Relaxed structures: Co2GeSi

Films of Co2GeSi with (001) faces were cut to different thicknesses. Each has the bulk's composition, and bare surfaces. The in-plane lattice was held at the bulk's, and all atoms relaxed.

The (001) surface of Co2GeSi (P21), 17.9 Å film, relaxed in r2SCAN (VASP):
32
Lattice="4.477 0 0 0 4.4779 0 0 0 30.1009" pbc="T T F"
Ge 1.442 3.905 6.412
Co 0.749 1.703 6.755
Si 3.718 2.938 7.804
Co 2.928 0.629 7.879
Si 0.734 0.675 8.705
Co 1.65 2.86 8.806
Co 3.894 3.812 10.021
Ge 3.011 1.512 10.131
Ge 1.561 3.764 10.986
Co 0.664 1.589 11.072
Co 2.949 0.611 12.341
Si 3.839 2.933 12.414
Si 0.761 0.696 13.195
Co 1.653 2.85 13.268
Co 3.94 3.826 14.538
Ge 3.034 1.52 14.626
Ge 1.609 3.759 15.475
Co 0.703 1.587 15.563
Co 2.991 0.611 16.833
Si 3.882 2.934 16.906
Si 0.804 0.694 17.687
Co 1.694 2.85 17.759
Co 3.979 3.828 19.029
Ge 3.083 1.526 19.115
Ge 1.632 3.751 19.97
Co 0.749 1.573 20.08
Co 2.993 0.621 21.295
Si 3.909 2.914 21.396
Co 1.715 2.868 22.222
Si 0.925 0.699 22.297
Co 3.894 3.942 23.345
Ge 3.201 1.666 23.689

The (001) surface of Co2GeSi (P21), 17.9 Å film, relaxed in PBEsol (VASP):
32
Lattice="4.4748 0 0 0 4.4762 0 0 0 30.1009" pbc="T T F"
Ge 1.431 3.892 6.431
Co 0.756 1.685 6.772
Si 3.716 2.929 7.816
Co 2.932 0.63 7.88
Si 0.741 0.68 8.727
Co 1.65 2.87 8.819
Co 3.892 3.809 10.031
Ge 3.01 1.512 10.136
Ge 1.563 3.764 10.992
Co 0.668 1.587 11.075
Co 2.95 0.617 12.346
Si 3.835 2.936 12.413
Si 0.764 0.698 13.2
Co 1.65 2.854 13.269
Co 3.936 3.824 14.541
Ge 3.032 1.523 14.629
Ge 1.609 3.761 15.472
Co 0.705 1.586 15.56
Co 2.991 0.616 16.832
Si 3.877 2.936 16.901
Si 0.806 0.698 17.688
Co 1.691 2.855 17.755
Co 3.973 3.825 19.025
Ge 3.078 1.526 19.109
Ge 1.631 3.75 19.965
Co 0.749 1.571 20.07
Co 2.991 0.632 21.282
Si 3.9 2.919 21.374
Co 1.709 2.868 22.221
Si 0.925 0.691 22.285
Co 3.885 3.923 23.329
Ge 3.21 1.654 23.67
